Relaxed structures: ZnSiO3

Biaxial strain was applied to ZnSiO3 in the (10-10) plane. Positive strain is tensile. The atoms and the rest of the lattice relaxed, so that the only stress is the imposed one.

ZnSiO3 (R-3), relaxed in HSE06 (VASP):
{"group": "R-3", "cell": {"a": 4.749, "c": 13.832}, "sites": [["O", "18f", 0.0091, 0.6266, 0.9286], ["Si", "6c", 0, 0, 0.3395], ["Zn", "6c", 0, 0, 0.1319]]}

ZnSiO3 (R-3), -1% biaxial strain in the (10-10) plane, relaxed in HSE06 (VASP):
{"group": "P-1", "cell": {"a": 4.701, "b": 4.76, "c": 5.311, "alpha": 116.4, "beta": 90.01, "gamma": 119.57}, "sites": [["O", "2i", 0.0612, 0.7587, 0.2159], ["O", "2i", 0.3015, 0.85, 0.7855], ["O", "2i", 0.4546, 0.5169, 0.2166], ["Si", "2i", 0.3406, 0.6811, 0.0194], ["Zn", "2i", 0.1328, 0.261, 0.3971]]}

ZnSiO3 (R-3), -1% biaxial strain in the (10-10) plane, relaxed in PBEsol (VASP):
{"group": "P-1", "cell": {"a": 4.718, "b": 4.778, "c": 5.3, "alpha": 116.54, "beta": 90.01, "gamma": 119.57}, "sites": [["O", "2i", 0.0614, 0.7606, 0.2181], ["O", "2i", 0.2998, 0.8482, 0.7832], ["O", "2i", 0.4548, 0.5176, 0.2191], ["Si", "2i", 0.3409, 0.6816, 0.02], ["Zn", "2i", 0.1323, 0.26, 0.3959]]}

ZnSiO3 (R-3), -1% biaxial strain in the (10-10) plane, relaxed in r2SCAN (VASP):
{"group": "P-1", "cell": {"a": 4.706, "b": 4.765, "c": 5.301, "alpha": 116.51, "beta": 90.01, "gamma": 119.58}, "sites": [["O", "2i", 0.0616, 0.7602, 0.2171], ["O", "2i", 0.3003, 0.849, 0.7843], ["O", "2i", 0.4543, 0.517, 0.2178], ["Si", "2i", 0.341, 0.6819, 0.0205], ["Zn", "2i", 0.133, 0.2615, 0.3978]]}

ZnSiO3 (R-3), +1% biaxial strain in the (10-10) plane, relaxed in HSE06 (VASP):
{"group": "P-1", "cell": {"a": 4.738, "b": 4.739, "c": 5.392, "alpha": 91.16, "beta": 115.46, "gamma": 119.19}, "sites": [["O", "2i", 0.1482, 0.4533, 0.2112], ["O", "2i", 0.2435, 0.3021, 0.7853], ["O", "2i", 0.4871, 0.9355, 0.7877], ["Si", "2i", 0.321, 0.6619, 0.9827], ["Zn", "2i", 0.2571, 0.1323, 0.3933]]}

ZnSiO3 (R-3), +1% biaxial strain in the (10-10) plane, relaxed in PBEsol (VASP):
{"group": "P-1", "cell": {"a": 4.752, "b": 4.755, "c": 5.377, "alpha": 91.32, "beta": 115.47, "gamma": 119.17}, "sites": [["O", "2i", 0.1498, 0.4536, 0.2132], ["O", "2i", 0.2416, 0.2998, 0.7827], ["O", "2i", 0.4866, 0.9345, 0.7852], ["Si", "2i", 0.3205, 0.6619, 0.982], ["Zn", "2i", 0.2569, 0.1331, 0.3935]]}

ZnSiO3 (R-3), +1% biaxial strain in the (10-10) plane, relaxed in r2SCAN (VASP):
{"group": "P-1", "cell": {"a": 4.743, "b": 4.743, "c": 5.384, "alpha": 91.02, "beta": 115.7, "gamma": 119.18}, "sites": [["O", "2i", 0.1494, 0.7003, 0.2137], ["O", "2i", 0.2402, 0.9369, 0.7873], ["O", "2i", 0.4832, 0.5428, 0.7844], ["Si", "2i", 0.32, 0.6613, 0.9815], ["Zn", "2i", 0.2628, 0.1362, 0.3949]]}

ZnSiO3 (R-3), +2% biaxial strain in the (10-10) plane, relaxed in HSE06 (VASP):
{"group": "P-1", "cell": {"a": 4.725, "b": 4.736, "c": 5.383, "alpha": 93.58, "beta": 113.45, "gamma": 118.41}, "sites": [["O", "2i", 0.1399, 0.4538, 0.2064], ["O", "2i", 0.2511, 0.2999, 0.7828], ["O", "2i", 0.4942, 0.9291, 0.7907], ["Si", "2i", 0.3214, 0.6645, 0.9847], ["Zn", "2i", 0.2439, 0.1378, 0.3873]]}

ZnSiO3 (R-3), +2% biaxial strain in the (10-10) plane, relaxed in PBEsol (VASP):
{"group": "P-1", "cell": {"a": 4.74, "b": 4.763, "c": 5.335, "alpha": 95.23, "beta": 111.98, "gamma": 118.47}, "sites": [["O", "2i", 0.136, 0.4558, 0.206], ["O", "2i", 0.2532, 0.2946, 0.7788], ["O", "2i", 0.4973, 0.9225, 0.789], ["Si", "2i", 0.322, 0.6661, 0.9861], ["Zn", "2i", 0.2356, 0.1456, 0.3823]]}

ZnSiO3 (R-3), +2% biaxial strain in the (10-10) plane, relaxed in r2SCAN (VASP):
{"group": "P-1", "cell": {"a": 4.731, "b": 4.739, "c": 5.389, "alpha": 92.9, "beta": 114.2, "gamma": 118.4}, "sites": [["O", "2i", 0.1432, 0.453, 0.2086], ["O", "2i", 0.2474, 0.2997, 0.7827], ["O", "2i", 0.4921, 0.931, 0.7888], ["Si", "2i", 0.3205, 0.6636, 0.9832], ["Zn", "2i", 0.2489, 0.1363, 0.3908]]}

ZnSiO3 (R-3), +2% biaxial strain in the (10-10) plane, other dimensions held, relaxed in HSE06 (VASP):
{"group": "P-1", "cell": {"a": 4.773, "b": 4.773, "c": 5.444, "alpha": 64.28, "beta": 64.28, "gamma": 60.99}, "sites": [["O", "2i", 0.0618, 0.4519, 0.7897], ["O", "2i", 0.3027, 0.9386, 0.2106], ["O", "2i", 0.4551, 0.6952, 0.7882], ["Si", "2i", 0.3379, 0.338, 0.984], ["Zn", "2i", 0.1328, 0.1268, 0.6134]]}

ZnSiO3 (R-3), +2% biaxial strain in the (10-10) plane, other dimensions held, relaxed in PBEsol (VASP):
{"group": "P-1", "cell": {"a": 4.789, "b": 4.789, "c": 5.433, "alpha": 64.13, "beta": 64.13, "gamma": 60.99}, "sites": [["O", "2i", 0.0619, 0.4523, 0.7872], ["O", "2i", 0.3009, 0.9381, 0.213], ["O", "2i", 0.4553, 0.6972, 0.7858], ["Si", "2i", 0.3381, 0.3383, 0.9832], ["Zn", "2i", 0.1331, 0.1272, 0.6122]]}

ZnSiO3 (R-3), +2% biaxial strain in the (10-10) plane, other dimensions held, relaxed in r2SCAN (VASP):
{"group": "P-1", "cell": {"a": 4.778, "b": 4.778, "c": 5.432, "alpha": 64.19, "beta": 64.19, "gamma": 60.99}, "sites": [["O", "2i", 0.0621, 0.4515, 0.7884], ["O", "2i", 0.3014, 0.9383, 0.2119], ["O", "2i", 0.455, 0.6964, 0.7869], ["Si", "2i", 0.3383, 0.3384, 0.9827], ["Zn", "2i", 0.1341, 0.1273, 0.6102]]}
